Relaxed structures: PdCu

In PdCu, every Pd atom was replaced by Ni or Pt. Each began in the structure of PdCu, and the atoms and the lattice relaxed within its symmetry.

NiCu (Pm-3m), spin-polarized, unstable to distortion according to a learned potential, relaxed in OFR2 (VASP):
{"group": "Pm-3m", "cell": {"a": 2.787}, "sites": [["Cu", "1b", 0.5, 0.5, 0.5], ["Ni", "1a", 0, 0, 0]]}

NiCu (Pm-3m), spin-polarized, unstable to distortion according to a learned potential, relaxed in HSE06 (our DFT code):
{"group": "Pm-3m", "cell": {"a": 2.844}, "sites": [["Cu", "1b", 0.5, 0.5, 0.5], ["Ni", "1a", 0, 0, 0]]}

PtCu (Pm-3m), unstable to distortion according to a learned potential, relaxed in OFR2 (VASP):
{"group": "Pm-3m", "cell": {"a": 2.981}, "sites": [["Cu", "1b", 0.5, 0.5, 0.5], ["Pt", "1a", 0, 0, 0]]}

PtCu (Pm-3m), unstable to distortion according to a learned potential, relaxed in HSE06 (our DFT code):
{"group": "Pm-3m", "cell": {"a": 3.001}, "sites": [["Cu", "1b", 0.5, 0.5, 0.5], ["Pt", "1a", 0, 0, 0]]}

NiCu (Pm-3m), held on the lattice of PdCu, spin-polarized, relaxed in r2SCAN (our DFT code):
{"group": "Pm-3m", "cell": {"a": 2.98}, "sites": [["Cu", "1b", 0.5, 0.5, 0.5], ["Ni", "1a", 0, 0, 0]]}

NiCu (Pm-3m), held on the lattice of PdCu, spin-polarized, relaxed in PBEsol (VASP):
{"group": "Pm-3m", "cell": {"a": 2.962}, "sites": [["Cu", "1b", 0.5, 0.5, 0.5], ["Ni", "1a", 0, 0, 0]]}

NiCu (Pm-3m), held on the lattice of PdCu, spin-polarized, relaxed in LDA (our DFT code):
{"group": "Pm-3m", "cell": {"a": 2.93}, "sites": [["Cu", "1b", 0.5, 0.5, 0.5], ["Ni", "1a", 0, 0, 0]]}

NiCu (Pm-3m), held on the lattice of PdCu, spin-polarized, relaxed in OFR2 (VASP):
{"group": "Pm-3m", "cell": {"a": 2.964}, "sites": [["Cu", "1b", 0.5, 0.5, 0.5], ["Ni", "1a", 0, 0, 0]]}

NiCu (Pm-3m), held on the lattice of PdCu, spin-polarized, relaxed in HSE06 (our DFT code):
{"group": "Pm-3m", "cell": {"a": 3.001}, "sites": [["Cu", "1b", 0.5, 0.5, 0.5], ["Ni", "1a", 0, 0, 0]]}
